Computed properties of AsSe3S2F (P1)

AsSe3S2F was built from AsS5F (P1) by replacing 60% of the S by Se in an ordered pattern.

Structure relaxed by rVV10 in our DFT code. Relaxed separately: the hybrid HSE06+D3(BJ) (our DFT code) and r2SCAN+D3(BJ) (our DFT code).

Computing times, on virtual CPUs of a shared AMD EPYC server
Method | k-points | One run
rVV10 (our DFT code) | 6×6×3 | 51 s on 1 CPU
r2SCAN+D3(BJ) (our DFT code) | 6×6×3 | 46 s on 1 CPU
HSE06+D3(BJ) (our DFT code) | 4×4×2 | 1.8 min on 1 CPU
One run is the wall time to compute the 7-atom cell from scratch, at fixed geometry with those k-points, plus any analysis of its bands, orbitals and charges, which differs between methods. Semilocal runs correct the energies, forces and stresses of HSE06+D3(BJ) (our DFT code) for a coarse k-mesh, and a single run's time leaves them out.

The formation energy's elemental references include the S8 molecule. HSE06+D3(BJ) (our DFT code): In tests on layered crystals, this functional made a layer's own lattice about 1% too small, and put the layers about 3% too close. The HSE06+D3(BJ) k-mesh is coarse, which can put its gap about 0.05 eV off. The geometry comes from the rVV10 functional, which tends to make lattice constants too large, by up to about 3%.

The crystal is triclinic, P1 (No. 1), with a = 4.223 Å, b = 4.915 Å, c = 8.839 Å, α = 104.9°, β = 98.4°, γ = 95.8°. Its sites are F (0.176, 0.542, 0.959); S (0.777, 0.881, 0.211), (0.567, 0.389, 0.595); Se (0.241, 0.072, 0.670), (0.248, 0.637, 0.468), (0.512, 0.209, 0.130); As (0.987, 0.873, 0.985).

Band gap (eV): rVV10 gives 0.90, HSE06+D3(BJ) gives 1.64, r2SCAN+D3(BJ) gives 1.13
Formation energy (eV/atom): rVV10 gives −0.390, HSE06+D3(BJ) gives −0.375, r2SCAN+D3(BJ) gives −0.394
Volume per atom (Å³): rVV10 gives 24.80, HSE06+D3(BJ) gives 23.87, r2SCAN+D3(BJ) gives 25.04
Mean static permittivity: r2SCAN+D3(BJ) gives 7.2

In rVV10 the gap is indirect; the valence edge is mainly S p and Se p; the conduction edge is mainly Se p and S p. BEEF-vdW in the program VASP disagrees on the volume per atom, giving 30.14 Å³. The machine-learned potential SevenNet-0+D3(BJ) has no result, as it relaxes the crystal to another structure.

At 0 K, rVV10 finds no imaginary vibration at the zone centre.